Relaxed structures: Mg2VO4

In Mg2VO4, a fraction x of the Mg atoms was replaced by Cd. Every composition used one cell of 7 atoms with 2 of these sites, and the atoms and the lattice relaxed.

Mg2VO4 (C2/m), spin-polarized, relaxed in HSE06 (our DFT code):
{"group": "C2/m", "cell": {"a": 10.84, "b": 3.151, "c": 4.926, "beta": 110.16}, "sites": [["Mg", "4i", 0.1412, 0.5, 0.5276], ["O", "4i", 0.0491, 0.5, 0.8037], ["O", "4i", 0.1592, 0, 0.3009], ["V", "2a", 0, 0, 0]]}

Mg2VO4 (C2/m), spin-polarized, relaxed in r2SCAN+D3(BJ) (our DFT code):
{"group": "C2/m", "cell": {"a": 10.81, "b": 3.148, "c": 4.914, "beta": 109.86}, "sites": [["Mg", "4i", 0.1411, 0.5, 0.5259], ["O", "4i", 0.049, 0.5, 0.8019], ["O", "4i", 0.1606, 0, 0.2999], ["V", "2a", 0, 0, 0]]}

Mg2VO4 (C2/m), spin-polarized, relaxed in OFR2 (VASP):
{"group": "C2/m", "cell": {"a": 10.826, "b": 3.156, "c": 4.91, "beta": 109.79}, "sites": [["Mg", "4i", 0.1407, 0.5, 0.5245], ["O", "4i", 0.0486, 0.5, 0.8019], ["O", "4i", 0.161, 0, 0.2993], ["V", "2a", 0, 0, 0]]}

Mg2VO4 (C2/m), spin-polarized, relaxed in HSE12 (our DFT code):
{"group": "C2/m", "cell": {"a": 10.816, "b": 3.14, "c": 4.919, "beta": 110.18}, "sites": [["Mg", "4i", 0.1413, 0.5, 0.5282], ["O", "4i", 0.0491, 0.5, 0.8037], ["O", "4i", 0.1591, 0, 0.301], ["V", "2a", 0, 0, 0]]}

MgCdVO4 (Cm), spin-polarized, relaxed in PBEsol (our DFT code):
{"group": "Cm", "cell": {"a": 11.619, "b": 3.146, "c": 5.04, "beta": 112.53}, "sites": [["Cd", "2a", 0.1601, 0.5, 0.6126], ["Mg", "2a", 0.3598, 0, 0.453], ["O", "2a", 0.0346, 0.5, 0.806], ["O", "2a", 0.1574, 0, 0.2692], ["O", "2a", 0.348, 0.5, 0.6697], ["O", "2a", 0.4399, 0, 0.1713], ["V", "2a", 0.0002, 0, 0.0182]]}

MgCdVO4 (Cm), spin-polarized, relaxed in r2SCAN+D3(BJ) (our DFT code):
{"group": "Cm", "cell": {"a": 11.586, "b": 3.154, "c": 5.049, "beta": 113.07}, "sites": [["Cd", "2a", 0.159, 0.5, 0.6094], ["Mg", "2a", 0.3596, 0, 0.4523], ["O", "2a", 0.0358, 0.5, 0.8082], ["O", "2a", 0.1577, 0, 0.272], ["O", "2a", 0.3487, 0.5, 0.6676], ["O", "2a", 0.44, 0, 0.1753], ["V", "2a", 0.4992, 0.5, 0.0152]]}

MgCdVO4 (Cm), spin-polarized, relaxed in OFR2 (VASP):
{"group": "Cm", "cell": {"a": 11.613, "b": 3.163, "c": 5.052, "beta": 112.99}, "sites": [["Cd", "2a", 0.1589, 0.5, 0.6094], ["Mg", "2a", 0.3599, 0, 0.4531], ["O", "2a", 0.035, 0.5, 0.8088], ["O", "2a", 0.1583, 0, 0.2702], ["O", "2a", 0.349, 0.5, 0.6676], ["O", "2a", 0.4397, 0, 0.1742], ["V", "2a", 0.4992, 0.5, 0.0168]]}

MgCdVO4 (Cm), spin-polarized, relaxed in HSE12 (our DFT code):
{"group": "Cm", "cell": {"a": 11.542, "b": 3.16, "c": 5.062, "beta": 112.84}, "sites": [["Cd", "2a", 0.1565, 0.5, 0.599], ["Mg", "2a", 0.3609, 0, 0.4561], ["O", "2a", 0.0376, 0.5, 0.8123], ["O", "2a", 0.1556, 0, 0.2727], ["O", "2a", 0.3496, 0.5, 0.6705], ["O", "2a", 0.4409, 0, 0.1766], ["V", "2a", 0.4988, 0.5, 0.0128]]}

Cd2VO4 (C2/m), spin-polarized, relaxed in PBEsol (our DFT code):
{"group": "C2/m", "cell": {"a": 12.067, "b": 3.116, "c": 5.293, "beta": 113.57}, "sites": [["Cd", "4i", 0.1543, 0.5, 0.603], ["O", "4i", 0.0486, 0.5, 0.8336], ["O", "4i", 0.1499, 0, 0.2971], ["V", "2a", 0, 0, 0]]}

Cd2VO4 (C2/m), spin-polarized, relaxed in r2SCAN (our DFT code):
{"group": "C2/m", "cell": {"a": 12.077, "b": 3.158, "c": 5.305, "beta": 113.87}, "sites": [["Cd", "4i", 0.1521, 0.5, 0.5962], ["O", "4i", 0.0471, 0.5, 0.8285], ["O", "4i", 0.1507, 0, 0.2942], ["V", "2a", 0, 0, 0]]}

Cd2VO4 (C2/m), spin-polarized, relaxed in HSE12 (our DFT code):
{"group": "C2/m", "cell": {"a": 11.973, "b": 3.164, "c": 5.291, "beta": 113.68}, "sites": [["Cd", "4i", 0.1512, 0.5, 0.5922], ["O", "4i", 0.0489, 0.5, 0.8322], ["O", "4i", 0.1493, 0, 0.295], ["V", "2a", 0, 0, 0]]}
